Relaxed structures: WPO5

In WPO5, one O atom in 20 (site 2 of 3) was replaced by F, Cl or As. All runs used one cell of 28 atoms, in which the atoms and the lattice relaxed.

F substituting for O (site 2 of 3) in WPO5 (C2/c), 1 in 20, relaxed in r2SCAN:
28
Lattice="7.021 -0.0141 0.1058 -0.1388 -4.0558 -6.5138 -0.1535 4.0014 -6.4806" pbc="T T T"
O 1.501 0.301 -12.242
O 5.855 0.409 -11.299
O 3.205 0.287 -10.453
W 5.009 -0.036 -9.69
F 1.623 -2.092 -8.96
O -0.145 -0.388 -9.038
O 5.081 1.811 -8.976
P 4.22 2.708 -8.062
P 0.637 -1.179 -8.035
O 4.215 -0.538 -8.038
O 1.577 -0.345 -7.227
O 6.85 -2.18 -7.13
O 3.382 1.834 -7.108
W 3.425 -0.015 -6.42
W 6.862 3.973 -6.38
O -0.123 2.138 -5.772
O 3.407 -1.907 -5.744
O 5.192 0.319 -5.603
P 2.527 -2.815 -4.882
O 2.512 0.432 -4.828
P 6.028 1.261 -4.734
O 1.593 -1.961 -3.972
O 6.919 0.394 -3.847
O 5.132 2.13 -3.84
W 1.66 -0.174 -3.266
O 3.452 -0.439 -2.453
O 0.854 -0.5 -1.619
O 5.253 -0.362 -0.755

F substituting for O (site 2 of 3) in WPO5 (C2/c), 1 in 20, relaxed in PBEsol:
28
Lattice="7.0335 -0.0146 0.0943 -0.1281 -4.0709 -6.5129 -0.1434 4.0211 -6.4826" pbc="T T T"
O 1.511 0.315 -12.234
O 5.884 0.404 -11.309
O 3.243 0.296 -10.468
W 5.035 -0.035 -9.698
F 1.634 -2.109 -8.982
O -0.143 -0.383 -9.026
O 5.098 1.816 -8.997
P 4.237 2.71 -8.069
P 0.649 -1.193 -8.035
O 4.239 -0.526 -8.049
O 1.607 -0.355 -7.237
O 6.873 -2.197 -7.133
O 3.396 1.834 -7.107
W 3.441 -0.015 -6.426
W 6.883 3.993 -6.396
O 3.422 -1.907 -5.761
O -0.116 2.158 -5.787
O 5.2 0.328 -5.61
P 2.542 -2.813 -4.884
O 2.529 0.421 -4.833
P 6.049 1.278 -4.749
O 1.611 -1.958 -3.958
O -0.081 0.414 -3.967
O 5.157 2.146 -3.837
W 1.671 -0.168 -3.267
O 3.451 -0.442 -2.449
O 0.854 -0.49 -1.62
O 5.267 -0.371 -0.764

F substituting for O (site 2 of 3) in WPO5 (C2/c), 1 in 20, relaxed in HSE06:
28
Lattice="7.0771 0.0219 0.0869 -0.143 -4.0273 -6.5223 -0.1168 3.9647 -6.4845" pbc="T T T"
O 1.514 0.243 -12.232
O 5.929 0.422 -11.331
O 3.28 0.246 -10.515
W 5.082 -0.005 -9.732
O 5.056 1.833 -9.059
F 1.603 -2.037 -8.955
O -0.157 -0.346 -8.996
P 4.283 2.736 -8.07
P 0.661 -1.127 -8.016
O 4.27 -0.511 -8.05
O 1.627 -0.27 -7.271
O -0.117 -2.101 -7.172
O 3.522 1.864 -7.079
W 3.474 -0.021 -6.441
O 3.402 -1.961 -5.846
O 6.896 2.123 -5.743
O 5.229 0.281 -5.517
P 2.547 -2.823 -4.928
O 2.572 0.329 -4.886
P 6.095 1.268 -4.763
O 1.661 -1.982 -3.958
O 0.014 0.447 -3.992
O 5.258 2.142 -3.812
W 1.681 -0.187 -3.254
O 3.412 -0.378 -2.403
O 0.838 -0.463 -1.609
O 5.33 -0.283 -0.858
W 7.071 0.015 0.068

Cl substituting for O (site 2 of 3) in WPO5 (C2/c), 1 in 20, relaxed in r2SCAN:
28
Lattice="6.968 -0.0552 0.0912 -0.1034 -4.2252 -6.5709 -0.1624 4.0471 -6.4607" pbc="T T T"
O 1.516 0.226 -12.296
O 5.826 0.241 -11.353
O 3.203 0.266 -10.49
W 4.986 -0.147 -9.722
Cl 2.048 -2.197 -9.192
O -0.166 -0.425 -8.981
O 5.091 1.693 -8.986
O 4.183 -0.612 -8.057
P 4.203 2.598 -8.105
P 0.614 -1.259 -8.006
O 6.793 -2.398 -7.225
O 3.335 1.744 -7.153
O 1.491 -0.412 -7.127
W 3.388 -0.082 -6.436
W 6.798 3.961 -6.373
O 3.387 -1.983 -5.792
O -0.105 2.18 -5.708
O 5.124 0.347 -5.605
P 2.506 -2.903 -4.937
O 2.476 0.324 -4.855
P 5.971 1.258 -4.705
O 1.535 -2.076 -4.055
O 6.825 0.32 -3.85
O 5.103 2.15 -3.796
W 1.623 -0.276 -3.287
O 3.451 -0.647 -2.558
O 0.862 -0.549 -1.613
O 5.217 -0.499 -0.802

Cl substituting for O (site 2 of 3) in WPO5 (C2/c), 1 in 20, relaxed in PBEsol:
28
Lattice="6.9853 -0.056 0.0821 -0.0946 -4.2227 -6.5715 -0.1546 4.0568 -6.469" pbc="T T T"
O 1.519 0.241 -12.296
O 5.856 0.244 -11.364
O 3.234 0.26 -10.513
W 5.009 -0.146 -9.737
Cl 2.062 -2.194 -9.213
O 5.102 1.7 -9.016
O 6.814 -0.464 -8.891
O 4.198 -0.605 -8.079
P 4.22 2.602 -8.115
P 0.625 -1.259 -8.012
O 6.815 -2.399 -7.228
O 3.353 1.746 -7.154
O 1.518 -0.403 -7.141
W 3.404 -0.084 -6.447
W 6.821 3.973 -6.396
O 3.405 -1.982 -5.809
O -0.104 2.192 -5.733
O 5.139 0.341 -5.614
P 2.52 -2.895 -4.936
O 2.498 0.313 -4.866
P 5.996 1.265 -4.725
O 1.562 -2.066 -4.031
O 6.87 0.326 -3.878
O 5.13 2.154 -3.799
W 1.642 -0.254 -3.288
O 3.451 -0.63 -2.546
O 0.859 -0.527 -1.613
O 5.236 -0.499 -0.807

Cl substituting for O (site 2 of 3) in WPO5 (C2/c), 1 in 20, relaxed in HSE06:
28
Lattice="7.0028 -0.0905 0.0861 -0.0775 -4.1881 -6.5655 -0.1788 4.0409 -6.4735" pbc="T T T"
O 1.495 0.238 -12.297
O 5.863 0.169 -11.341
O 3.267 0.255 -10.572
W 5.02 -0.169 -9.729
Cl 2.008 -2.11 -9.267
O 5.077 1.673 -9.006
O 6.817 -0.447 -8.864
O 4.194 -0.603 -8.051
P 4.215 2.583 -8.121
P 0.622 -1.209 -8.016
O 6.866 -2.376 -7.214
O 1.525 -0.375 -7.15
O 3.373 1.732 -7.132
W 3.409 -0.082 -6.447
W 6.804 3.93 -6.373
O 3.372 -1.965 -5.833
O -0.115 2.153 -5.714
O 5.125 0.333 -5.613
P 2.539 -2.901 -4.939
O 2.515 0.333 -4.833
P 6.008 1.209 -4.705
O 1.601 -2.084 -4.042
O 6.855 0.229 -3.902
O 5.15 2.075 -3.755
W 1.63 -0.268 -3.283
O 3.468 -0.638 -2.507
O 0.9 -0.492 -1.644
O 5.302 -0.541 -0.817

As substituting for O (site 2 of 3) in WPO5 (C2/c), 1 in 20, relaxed in r2SCAN:
28
Lattice="7.2096 -0.04 0.0319 -0.0594 -3.923 -6.4656 -0.1043 3.9744 -6.4966" pbc="T T T"
W -0.145 0.033 -12.898
O 1.693 0.251 -12.251
O 6.327 0.393 -11.186
O 3.725 0.28 -10.846
W 5.277 -0.002 -9.677
As 1.829 -1.59 -9.637
O 5.103 1.859 -9.071
O 6.765 -0.119 -8.402
O 4.179 -0.46 -8.161
P 4.347 2.756 -8.055
P 0.641 -1.011 -7.869
O 3.541 1.877 -7.07
O 1.604 -0.13 -7.037
O -0.042 -2.033 -6.918
W 3.479 0.015 -6.472
O 3.454 -1.889 -5.991
O 7.099 2.016 -5.799
O 5.258 0.338 -5.683
P 2.743 -2.803 -4.962
O 2.745 0.356 -4.813
P 6.294 1.1 -4.845
O -0.033 0.055 -4.264
O 1.986 -2.014 -3.913
O 5.6 1.993 -3.77
W 1.72 -0.017 -3.225
O 3.501 -0.312 -2.29
O 0.811 -0.35 -1.665
O 5.455 -0.389 -0.752

As substituting for O (site 2 of 3) in WPO5 (C2/c), 1 in 20, relaxed in PBEsol:
28
Lattice="7.2062 -0.0411 0.0256 -0.0533 -3.9489 -6.4752 -0.0992 3.9793 -6.4932" pbc="T T T"
W -0.138 0.017 -12.912
O 1.688 0.237 -12.236
O 6.317 0.372 -11.203
O 3.719 0.266 -10.826
As 1.866 -1.615 -9.674
W 5.284 -0.02 -9.682
O 5.121 1.845 -9.08
O 6.78 -0.152 -8.442
O 4.187 -0.474 -8.171
P 4.354 2.742 -8.064
P 0.669 -1.056 -7.903
O 1.621 -0.156 -7.057
O 3.541 1.865 -7.074
O -0.039 -2.06 -6.932
W 3.481 0.004 -6.476
O 3.467 -1.902 -5.988
O 7.109 2.027 -5.797
O 5.256 0.337 -5.684
P 2.736 -2.809 -4.958
O 2.735 0.344 -4.822
P 6.294 1.11 -4.843
O -0.034 0.053 -4.247
O 1.972 -2.008 -3.909
O 5.591 2.004 -3.765
W 1.723 -0.028 -3.231
O 3.498 -0.323 -2.304
O 0.819 -0.341 -1.653
O 5.457 -0.392 -0.764

As substituting for O (site 2 of 3) in WPO5 (C2/c), 1 in 20, relaxed in HSE06:
28
Lattice="7.0887 -0.083 0.0568 -0.0578 -4.0491 -6.5407 -0.1482 4.0328 -6.5296" pbc="T T T"
W 6.879 -0.094 -12.934
O 1.635 0.254 -12.345
O 6.106 0.292 -11.299
O 3.532 0.394 -10.764
As 1.969 -1.812 -9.661
W 5.154 -0.085 -9.75
O 5.105 1.739 -9.026
O 6.724 -0.34 -8.577
O 4.136 -0.536 -8.121
P 4.257 2.66 -8.12
P 0.664 -1.162 -7.977
O 3.4 1.797 -7.153
O 1.555 -0.257 -7.084
O -0.064 -2.174 -7.042
W 3.403 -0.03 -6.508
O 3.416 -1.908 -5.982
O -0.101 2.15 -5.812
O 5.148 0.394 -5.724
P 2.648 -2.819 -4.986
O 2.661 0.33 -4.862
P 6.146 1.153 -4.837
O 6.984 0.067 -4.178
O 1.777 -2 -4.056
O 5.398 2.045 -3.806
W 1.657 -0.086 -3.238
O 3.471 -0.555 -2.433
O 0.815 -0.356 -1.678
O 5.327 -0.499 -0.742
